Monoclinic ZrTaAlC from first principles

This crystal was built from Ti2AlC (R3m) by replacing Ti by Zr, then replacing 50% of the Zr by Ta in an ordered pattern.

Method
Our DFT code relaxed the cell in r2SCAN, with our DFT code's soft PAW datasets, plane waves to 500 eV, Gaussian smearing of 0.1 eV. A copy was also relaxed with the hybrid HSE06 (our DFT code) and PBEsol (our DFT code).

Computing times, on virtual CPUs of a shared AMD EPYC server
Method | k-points | One run
r2SCAN (our DFT code) | 7×7×5 | 2.5 min on 1 CPU
PBEsol (our DFT code) | 7×7×5 | 1.7 min on 1 CPU
TASK (VASP) | 7×7×5 | not given
r2SCAN+SOC (our DFT code) | 7×7×5 | 3.7 min on 2 CPUs
HSE06 (our DFT code) | 7×7×5 | 3.7 min on 8 CPUs
HSE03 (our DFT code) | 7×7×5 | 4.2 min on 8 CPUs
One run is the wall time to compute the 12-atom cell from scratch, at fixed geometry with those k-points, plus any analysis of its bands, orbitals and charges, which differs between methods.

The formation energy's elemental references include diamond-cubic C. HSE06 tends to make a metal's bands too wide and its moments too large, so a GGA is often nearer to measurement. The density of states is a broadened average over interpolated bands, and can be 20% or more from the value at the Fermi level itself.

Structure
The crystal is monoclinic (Cm). Its primitive cell in extended XYZ format, in Å:
12
Lattice="0.0041 5.5025 -0.0012 4.7715 2.7548 -0.0024 -1.5878 -0.9167 -7.1575" pbc="T T T"
C 3.147 3.655 -5.96
C -0.029 3.646 -5.959
C 1.662 0.96 -5.96
Al 3.184 3.657 -2.408
Al -0.008 3.677 -2.407
Al 1.611 0.93 -2.421
Ta 0.01 0.006 -0.035
Ta 3.187 5.487 -4.729
Ta 1.578 2.764 -4.728
Zr 1.588 2.738 -0.108
Zr 3.169 5.509 -0.109
Zr 0.017 0.01 -4.67

Properties
Property | r2SCAN | HSE06 | PBEsol
Formation energy (eV/atom) | −0.676 | −0.714 | −0.637
Volume per atom (Å³) | 15.65 | 15.54 | 15.39
Bulk modulus (GPa) | n/a | n/a | 165
Density of states within 0.4 eV of E_F (states/eV per atom) | 0.33 | 0.27 | 0.35

It has no band gap in r2SCAN, and the states at the Fermi level are mainly Zr d and Ta d. It has none in HSE06 or HSE03 either.

Stability
At 0 K, r2SCAN finds no imaginary vibration at the zone centre. Its r2SCAN energy of mixing from Zr2AlC and Ta2AlC in the R3m structure is +4 meV/atom.